Monoclinic B6AlSb7 from first principles

This crystal was built from Ga6AlSb7 (Cm; itself made from GaSb by substitution) by replacing Ga by B.

PBE: plane-wave DFT (VASP), gave the structure
PET-OMat-S: machine-learned potential, relaxed for itself

Computing times, on virtual CPUs of a shared server
Method | k-points | One run
PBE (VASP) | 6×6×3 | 4.4 min on 2 CPUs
PET-OMat-S | n/a | under 1 s on 1 CPU
One run is the wall time to compute the 14-atom cell from scratch, at fixed geometry with those k-points, plus any analysis of its bands, orbitals and charges, which differs between methods.

data_B6AlSb7
_symmetry_space_group_name_H-M 'Cm'
_symmetry_Int_Tables_number 8
_cell_length_a 16.755
_cell_length_b 3.816
_cell_length_c 9.398
_cell_angle_alpha 90
_cell_angle_beta 112.08
_cell_angle_gamma 90
loop_
_atom_site_label
_atom_site_fract_x
_atom_site_fract_y
_atom_site_fract_z
Al1 0.572 0 0.7141
B1 0.001 0 0.0137
B2 0.2938 0 0.86
B3 0.848 0 0.569
B4 0.1416 0 0.4118
B5 0.4251 0 0.2837
B6 0.7202 0 0.147
Sb1 0.431 0 0.0433
Sb2 0.7306 0 0.9099
Sb3 0.9826 0 0.7593
Sb4 0.2791 0 0.6017
Sb5 0.5696 0 0.4358
Sb6 0.8584 0 0.329
Sb7 0.1469 0 0.1716

Al has 4 Sb at 2.56 to 2.60 Å; B has 4 Sb at 2.29 to 2.35 Å.

Property | Method and value
Band gap (eV) | PBE gives 0.22
Formation energy (eV/atom) | PBE gives 0.380, PET-OMat-S gives 0.383
Volume per atom (Å³) | PBE gives 19.89, PET-OMat-S gives 19.83
Bulk modulus (GPa) | PET-OMat-S gives 85

At 0 K, PET-OMat-S finds no imaginary vibration in a supercell of 28 atoms. In PBE it is unstable against its elements.